Monoclinic Zr2S2SeTe from first principles

The starting structure is that of ZrSe2 (P-3m1), with 1/2 of the Se replaced by S and 1/4 of the Se replaced by Te in one ordered arrangement.

The geometry is from PBE+D3(BJ) (420 eV cutoff) under symmetry constraints. Values from r2SCAN+D3(BJ)-ATM follow a separate relaxation.

Computing times, on virtual CPUs of a shared Intel Xeon (Granite Rapids) server
Method | k-points | One run
PBE+D3(BJ) | 6×9×6 | 2.1 min on 1 CPU
r2SCAN+D3(BJ)-ATM | 6×9×6 | 86 s on 2 CPUs
One run is the wall time to compute the 6-atom cell from scratch, at fixed geometry with those k-points, plus any analysis of its bands, orbitals and charges, which differs between methods.

The density of states is a broadened average over interpolated bands, and can be 20% or more from the value at the Fermi level itself. The orbitals' densities at the program's own Fermi level add up to more than the PBE+D3(BJ) density of states. Two such values in three are over 10% too low, and some by half. Spin-orbit coupling is left out of the properties listed below, though the crystal holds Te. The formation energy's elemental references include the S8 molecule.

The crystal is monoclinic (Pm). Its primitive cell in JSON:
{"lattice_angstrom": [[6.1113, 0.0, -0.0064], [0.0, 3.7133, 0.0], [-0.0067, 0.0, 6.4502]], "species": ["S", "S", "Se", "Zr", "Zr", "Te"], "fractional": [[0.2509, 0.5, 0.1665], [0.244, 0.0, 0.6687], [0.751, 0.0, 0.3335], [0.0244, 0.0, 0.0046], [0.0218, 0.5, 0.4952], [0.7079, 0.5, 0.8315]]}

Band gap (eV): PBE+D3(BJ) gives 0.00, r2SCAN+D3(BJ)-ATM gives 0.19
Formation energy (eV/atom): PBE+D3(BJ) gives −1.390, r2SCAN+D3(BJ)-ATM gives −1.593
Volume per atom (Å³): PBE+D3(BJ) gives 24.40, r2SCAN+D3(BJ)-ATM gives 25.97
Bulk modulus (GPa): PBE+D3(BJ) gives 33
Density of states at E_F (states/eV per atom): PBE+D3(BJ) gives 0.13
Shear modulus (GPa): PBE+D3(BJ) gives 23
Highest phonon at Γ (cm⁻¹): PBE+D3(BJ) gives 305

It has no band gap in PBE+D3(BJ).

At 0 K, PBE+D3(BJ) finds no imaginary vibration at the zone centre.